Relaxed structures: WGeSi

In WGeSi, one Ge atom in 9 was replaced by Ga, Sn or Sb. All runs used one cell of 27 atoms, in which the atoms and the lattice relaxed.

Ga substituting for Ge in WGeSi (I4mm), 1 in 9, relaxed in r2SCAN:
{"group": "I4mm", "cell": {"a": 9.788, "c": 8.018}, "sites": [["Ga", "2a", 0, 0, 0.334], ["Ge", "8c", 0.1666, 0.1666, 0.8323], ["Ge", "8d", 0, 0.3319, 0.3316], ["Si", "2a", 0, 0, 0.0107], ["Si", "8c", 0.1653, 0.1653, 0.5041], ["Si", "8d", 0, 0.3336, 0.0041], ["W", "2a", 0, 0, 0.6663], ["W", "8c", 0.1684, 0.1684, 0.1617], ["W", "8d", 0, 0.3339, 0.6635]]}

Sn substituting for Ge in WGeSi (I4mm), 1 in 9, relaxed in r2SCAN:
{"group": "I4mm", "cell": {"a": 9.852, "c": 8.058}, "sites": [["Ge", "8c", 0.1669, 0.1669, 0.8317], ["Ge", "8d", 0, 0.3333, 0.3307], ["Si", "2a", 0, 0, 0.0017], ["Si", "8c", 0.1693, 0.1693, 0.5089], ["Si", "8d", 0, 0.3342, 0.0041], ["Sn", "2a", 0, 0, 0.3361], ["W", "2a", 0, 0, 0.6716], ["W", "8c", 0.1691, 0.1691, 0.1593], ["W", "8d", 0, 0.334, 0.6629]]}

Sb substituting for Ge in WGeSi (I4mm), 1 in 9, relaxed in r2SCAN:
{"group": "I4mm", "cell": {"a": 9.858, "c": 8.064}, "sites": [["Ge", "8c", 0.1669, 0.1669, 0.8317], ["Ge", "8d", 0, 0.3346, 0.3311], ["Sb", "2a", 0, 0, 0.3349], ["Si", "2a", 0, 0, 0.9971], ["Si", "8c", 0.1704, 0.1704, 0.5092], ["Si", "8d", 0, 0.334, 0.0045], ["W", "2a", 0, 0, 0.6687], ["W", "8c", 0.1679, 0.1679, 0.1608], ["W", "8d", 0, 0.3336, 0.6625]]}
